Relaxed structures: SiO2

One point defect at a time was put into SiO2: O vacancy; He interstitial. The perfect cell has 24 atoms. Its lattice was held, and the atoms relaxed.

A neutral O vacancy in SiO2 (P41212), 24-atom cell, relaxed in r2SCAN (VASP):
23
Lattice="-4.971 4.971 0 -4.971 -4.971 0 4.971 0 6.8946" pbc="T T T"
Si -3.632 -3.578 0.08
O -3.849 -2.018 0.438
O -4.089 3.021 0.555
O -3.812 0.514 1.177
O -4.098 -4.441 1.372
Si -3.763 -1.008 1.698
Si -4.087 3.954 1.891
O -2.332 -1.235 2.381
O -2.654 3.719 2.585
O -4.974 -1.269 2.732
Si -1.022 -1.471 3.285
Si -1.389 3.49 3.534
O -1.093 -3.008 3.813
O -1.525 1.985 4.088
O -1.172 -0.553 4.619
O -1.491 4.52 4.776
Si -1.093 -3.907 5.16
Si -1.127 0.932 5.238
O 0.404 1.208 5.645
O -4.553 1.046 5.707
O 2.874 1.609 6.315
O -2.101 1.069 6.532
Si 1.355 1.585 6.882

A neutral He interstitial in SiO2 (P41212), 24-atom cell, relaxed in r2SCAN (VASP):
25
Lattice="-4.971 4.971 0 -4.971 -4.971 0 4.971 0 6.8946" pbc="T T T"
Si -3.451 1.499 0.015
O -3.668 -1.929 0.476
O -3.66 3.03 0.46
O -3.817 -4.437 1.205
O -3.76 0.557 1.286
Si -3.987 -0.973 1.735
Si -3.996 3.99 1.708
O -5.516 -1.185 2.195
O -0.551 -1.178 2.187
O -3.031 -1.293 2.992
O -3.032 3.671 2.963
He -3.707 -3.707 3.447
Si -1.501 -1.501 3.447
Si -1.509 3.462 3.447
O -1.293 -3.031 3.902
O -1.3 1.939 3.931
O -1.178 -0.551 4.708
O -1.185 4.426 4.699
Si -0.973 -3.987 5.16
Si -0.981 0.975 5.187
O -4.414 1.211 5.609
O 0.534 1.154 5.689
O -1.941 1.311 6.434
O 3.042 1.303 6.419
Si 1.499 -3.451 6.879

A neutral He interstitial in SiO2 (P41212), 24-atom cell, relaxed in PBEsol (VASP):
25
Lattice="-5.024 5.024 0 -5.024 -5.024 0 5.024 0 6.9972" pbc="T T T"
Si -3.514 1.495 0.011
O -3.716 -1.989 0.504
O -3.707 3.027 0.491
O -3.841 -4.519 1.214
O -3.801 0.524 1.274
Si -4.015 4.01 1.737
Si -4.009 -1.006 1.758
O -0.518 -1.198 2.243
O -5.539 -1.204 2.25
O -3.026 -1.299 3.01
O -3.028 3.715 2.989
He -3.74 -3.74 3.499
Si -1.496 -1.496 3.499
Si -1.503 3.521 3.499
O -1.299 -3.026 3.987
O -1.309 1.996 4.008
O -1.204 4.509 4.747
O -1.198 -0.518 4.755
Si -1.006 -4.009 5.239
Si -1.014 1.009 5.26
O -4.5 1.223 5.723
O 0.505 1.183 5.783
O -1.997 1.317 6.506
O 3.035 1.308 6.493
Si 1.495 -3.514 6.986
